Relaxed structures: In3SbSe2

One point defect at a time was put into In3SbSe2: In-on-Se antisite; Sb-on-In antisite (next to 1 Sb and 5 Se); Se interstitial. The perfect cell has 30 atoms. Its lattice was held, and the atoms relaxed.

In3SbSe2 (I4/mmm), relaxed in r2SCAN:
{"group": "I4/mmm", "cell": {"a": 4.221, "c": 17.626}, "sites": [["In", "2a", 0, 0, 0], ["In", "4e", 0, 0, 0.3305], ["Sb", "2b", 0, 0, 0.5], ["Se", "4e", 0, 0, 0.1723]]}

A neutral In-on-Se antisite in In3SbSe2 (I4/mmm), 30-atom cell, relaxed in r2SCAN:
{"group": "I4", "cell": {"a": 9.438, "c": 17.626}, "sites": [["In", "2a", 0, 0, 0.2684], ["In", "2a", 0, 0, 0.433], ["In", "2a", 0, 0, 0.6051], ["In", "2a", 0, 0, 0.9301], ["In", "8c", 0.0981, 0.6975, 0.7684], ["In", "8c", 0.0982, 0.6979, 0.4297], ["In", "8c", 0.1005, 0.6999, 0.1031], ["Sb", "2a", 0, 0, 0.1001], ["Sb", "8c", 0.1031, 0.6992, 0.6021], ["Se", "2a", 0, 0, 0.7699], ["Se", "8c", 0.0851, 0.6999, 0.9253], ["Se", "8c", 0.1037, 0.694, 0.2696]]}

A neutral In-on-Se antisite in In3SbSe2 (I4/mmm), 30-atom cell, relaxed in PBEsol:
{"group": "I4", "cell": {"a": 9.338, "c": 17.514}, "sites": [["In", "2a", 0, 0, 0.2693], ["In", "2a", 0, 0, 0.4347], ["In", "2a", 0, 0, 0.6067], ["In", "2a", 0, 0, 0.9308], ["In", "8c", 0.0996, 0.6976, 0.7686], ["In", "8c", 0.1006, 0.6996, 0.1014], ["In", "8c", 0.1007, 0.6976, 0.4293], ["Sb", "2a", 0, 0, 0.1008], ["Sb", "8c", 0.1028, 0.6995, 0.6012], ["Se", "2a", 0, 0, 0.77], ["Se", "8c", 0.0882, 0.6992, 0.9273], ["Se", "8c", 0.1034, 0.695, 0.2691]]}

A neutral Sb-on-In antisite (next to 1 Sb and 5 Se) in In3SbSe2 (I4/mmm), 30-atom cell, relaxed in r2SCAN:
{"group": "I4", "cell": {"a": 9.438, "c": 17.626}, "sites": [["In", "2a", 0, 0, 0.5997], ["In", "2a", 0, 0, 0.9287], ["In", "8c", 0.0987, 0.7, 0.4314], ["In", "8c", 0.0994, 0.7001, 0.0979], ["In", "8c", 0.1008, 0.7019, 0.7693], ["Sb", "2a", 0, 0, 0.0987], ["Sb", "2a", 0, 0, 0.2695], ["Sb", "8c", 0.1, 0.7002, 0.6003], ["Se", "2a", 0, 0, 0.4352], ["Se", "2a", 0, 0, 0.771], ["Se", "8c", 0.0994, 0.6997, 0.9276], ["Se", "8c", 0.0994, 0.7053, 0.2728]]}

A neutral Sb-on-In antisite (next to 1 Sb and 5 Se) in In3SbSe2 (I4/mmm), 30-atom cell, relaxed in PBEsol:
{"group": "I4", "cell": {"a": 9.338, "c": 17.514}, "sites": [["In", "2a", 0, 0, 0.6003], ["In", "2a", 0, 0, 0.9287], ["In", "8c", 0.0993, 0.6996, 0.4309], ["In", "8c", 0.0995, 0.7001, 0.0985], ["In", "8c", 0.0999, 0.7014, 0.7697], ["Sb", "2a", 0, 0, 0.0988], ["Sb", "2a", 0, 0, 0.2702], ["Sb", "8c", 0.1002, 0.7003, 0.6002], ["Se", "2a", 0, 0, 0.4349], ["Se", "2a", 0, 0, 0.7699], ["Se", "8c", 0.0995, 0.7045, 0.2713], ["Se", "8c", 0.0999, 0.6999, 0.9288]]}

A neutral Se interstitial in In3SbSe2 (I4/mmm), 30-atom cell, relaxed in r2SCAN:
31
Lattice="8.4415 -4.2207 0 -4.2207 -8.4415 0 -2.1104 6.3311 -8.8128" pbc="T T T"
Sb 0.13 -4.245 -8.746
Sb -4.129 -1.123 -7.712
Se 2.118 2.245 -5.955
In -4.112 -4.025 -5.923
In -0.1 0.119 -5.907
In 4.225 0.187 -5.893
Se -2.113 2.268 -5.9
In 0.071 -4.187 -5.84
Se 2.079 -2.053 -5.832
Se 1.981 -6.338 -5.649
In 4.244 -3.603 -5.57
Se -1.861 -2.166 -5.631
In -2.067 -6.348 -3.257
Se -0.125 -8.361 -3.077
Se 4.233 -8.336 -3.113
Se 0.036 -4.222 -3.118
In 1.994 -2.009 -3.059
In 2.141 -6.23 -3.01
Se 4.279 -4.27 -3.039
In -2.136 -2.167 -2.986
In 6.399 -1.974 -2.985
Se 0.092 0.15 -3.041
Se -2.14 -5.612 -0.674
In 0.24 -8.536 -0.291
Sb 2.2 -2.147 -0.175
In -0.083 -0.101 -0.247
In 4.079 -8.306 -0.081
Sb 2.002 -6.214 -0.104
In 4.256 -4.195 -0.054
Sb 6.307 -6.311 -0.043
In 0.05 -4.074 -0.005

A neutral Se interstitial in In3SbSe2 (I4/mmm), 30-atom cell, relaxed in PBEsol:
31
Lattice="8.3523 -4.1762 0 -4.1762 -8.3523 0 -2.0881 6.2642 -8.7569" pbc="T T T"
Sb 0.121 -4.208 -8.73
Sb -4.05 -1.189 -7.525
Se 2.073 2.196 -5.961
In -4.081 -4.032 -5.85
In -0.102 0.141 -5.877
In 4.163 0.178 -5.876
Se -2.062 2.274 -5.866
In 0.074 -4.155 -5.813
Se 2.017 -1.981 -5.839
Se 1.987 -6.272 -5.67
Se -1.852 -2.135 -5.638
In 4.182 -3.509 -5.504
In -2.044 -6.248 -3.232
Se -0.077 -8.306 -3.073
Se 4.19 -8.24 -3.055
Se 0.046 -4.162 -3.066
In 2.118 -6.201 -3.005
Se 4.23 -4.181 -2.973
In -2.067 -2.078 -2.983
In 1.987 -2.002 -3.038
In 6.335 -1.953 -2.975
Se 0.048 0.12 -3.046
Se -2.146 -5.632 -0.608
In 0.24 -8.428 -0.321
In -0.067 -0.096 -0.249
In 4.042 -8.228 -0.058
Sb 6.222 -6.248 -0.06
Sb 1.994 -6.132 -0.084
In 4.212 -4.143 -0.055
In 0.018 -4.049 -0.074
Sb 2.173 -2.101 -0.136
